Relaxed structures: Y3Te2Se

Films of Y3Te2Se with (110) faces were cut to different thicknesses. Each has the bulk's composition, and bare surfaces. Indices refer to the conventional cell of the ordered crystal (I4/mmm). The in-plane lattice was held at the bulk's, and all atoms relaxed.

The (110) surface of Y3Te2Se (I4/mmm), 5.9 Å film, relaxed in r2SCAN:
12
Lattice="6.0037 0 0 -3.0019 9.211 0 0 0 15.9611" pbc="T T F"
Te 3.002 3.097 6.076
Te 0 6.114 6.076
Se 0 0 6.273
Y 3.002 0 6.817
Y 0 2.857 6.822
Y 3.002 6.354 6.822
Y 0 0 9.144
Y 3.002 2.857 9.139
Y 0 6.354 9.139
Se 3.002 0 9.688
Te 0 3.097 9.885
Te 3.002 6.114 9.885

The (110) surface of Y3Te2Se (I4/mmm), 5.9 Å film, relaxed in PBEsol:
12
Lattice="5.9221 0 0 -2.9611 9.0801 0 0 0 15.9611" pbc="T T F"
Te 2.961 3.049 6.079
Te 0 6.031 6.079
Se 0 0 6.313
Y 2.961 0 6.814
Y 0 2.877 6.843
Y 2.961 6.203 6.843
Y 0 0 9.147
Y 2.961 2.877 9.118
Y 0 6.203 9.118
Se 2.961 0 9.648
Te 0 3.049 9.882
Te 2.961 6.031 9.882

The (110) surface of Y3Te2Se (I4/mmm), 11.8 Å film, relaxed in r2SCAN:
24
Lattice="6.0037 0 0 -3.0019 9.211 0 0 0 21.8832" pbc="T T F"
Te 3.002 3.109 5.995
Te 0 6.102 5.995
Se 0 0 6.186
Y 0 2.779 6.641
Y 3.002 6.432 6.641
Y 3.002 0 6.765
Y 0 0 9.137
Y 3.002 2.778 9.1
Y 0 6.433 9.1
Te 0 3.176 9.595
Te 3.002 6.035 9.595
Se 3.002 0 9.651
Se 0 0 12.232
Te 3.002 3.176 12.288
Te 0 6.035 12.288
Y 3.002 0 12.747
Y 0 2.778 12.783
Y 3.002 6.433 12.783
Y 0 0 15.118
Y 3.002 2.779 15.242
Y 0 6.432 15.242
Se 3.002 0 15.697
Te 0 3.109 15.888
Te 3.002 6.102 15.888

The (110) surface of Y3Te2Se (I4/mmm), 11.8 Å film, relaxed in PBEsol:
24
Lattice="5.9221 0 0 -2.9611 9.0801 0 0 0 21.8832" pbc="T T F"
Te 2.961 3.05 6.025
Te 0 6.03 6.025
Se 0 0 6.344
Y 0 2.818 6.702
Y 2.961 6.262 6.702
Y 2.961 0 6.798
Y 2.961 2.803 9.099
Y 0 6.278 9.099
Y 0 0 9.262
Se 2.961 0 9.631
Te 0 3.122 9.647
Te 2.961 5.958 9.647
Te 2.961 3.122 12.236
Te 0 5.958 12.236
Se 0 0 12.252
Y 2.961 0 12.621
Y 0 2.803 12.784
Y 2.961 6.278 12.784
Y 0 0 15.085
Y 2.961 2.818 15.181
Y 0 6.262 15.181
Se 2.961 0 15.539
Te 0 3.05 15.858
Te 2.961 6.03 15.858
